Trigonal Ta7V6 from first principles

The starting structure is a calculated one from the Open Quantum Materials Database.

Method
We optimised the atoms and lattice with plane-wave r2SCAN in our DFT code, keeping the symmetry. We then ran the hybrid HSE06 (our DFT code) on the result. For comparison we relaxed it with PBEsol (our DFT code) and the machine-learned potential PET-MAD-S 1.6.

Computing times, on virtual CPUs of a shared Intel Xeon server
Method | k-points | One run
r2SCAN (our DFT code) | 7×7×7 | 2.3 min on 1 CPU
r2SCAN (VASP) | 7×7×7 | not given
PBEsol (our DFT code) | 7×7×7 | 83 s on 2 CPUs
r2SCAN+rVV10 (our DFT code) | 7×7×7 | 98 s on 1 CPU
HSE06 (our DFT code) | 7×7×7 | 76 s on 16 CPUs
HSE12 (our DFT code) | 7×7×7 | 1.9 min on 16 CPUs
PET-MAD-S 1.6 | n/a | under 1 s on 1 CPU
One run is the wall time to compute the 13-atom cell from scratch, at fixed geometry with those k-points, plus any analysis of its bands, orbitals and charges, which differs between methods.

HSE06 tends to make a metal's bands too wide and its moments too large, so a GGA is often nearer to measurement. The density of states is a broadened average over interpolated bands, and can be 20% or more from the value at the Fermi level itself.

Structure
The crystal is trigonal, R-3m (No. 166, hexagonal axes), with a = 5.054 Å, c = 28.201 Å. Its sites are V 18h (0.3393, 0.1696, 0.0762); Ta 3a (0, 0, 0), 6c (0, 0, 0.1674), 6c (0, 0, 0.3520), 6c (0, 0, 0.4548).

Properties
Property | r2SCAN | HSE06 | PBEsol | PET-MAD-S 1.6
Formation energy (eV/atom) | −0.058 | n/a | −0.043 | −0.048
Volume per atom (Å³) | 15.99 | n/a | 15.67 | 16.05
Bulk modulus (GPa) | n/a | n/a | 210 | 163
Density of states within 0.4 eV of E_F (states/eV per atom) | 0.97 | 0.71 | 1.02 | n/a
Shear modulus (GPa) | n/a | n/a | 54 | 72
Debye temperature from elasticity (K) | n/a | n/a | 276 | 317
Highest phonon at Γ (cm⁻¹) | n/a | n/a | 341 | 289

It has no band gap in r2SCAN, and the states at the Fermi level are mainly V d and Ta d. It has none in HSE06 or HSE12 either.

Stability
At 0 K, PBEsol finds no imaginary vibration at the zone centre.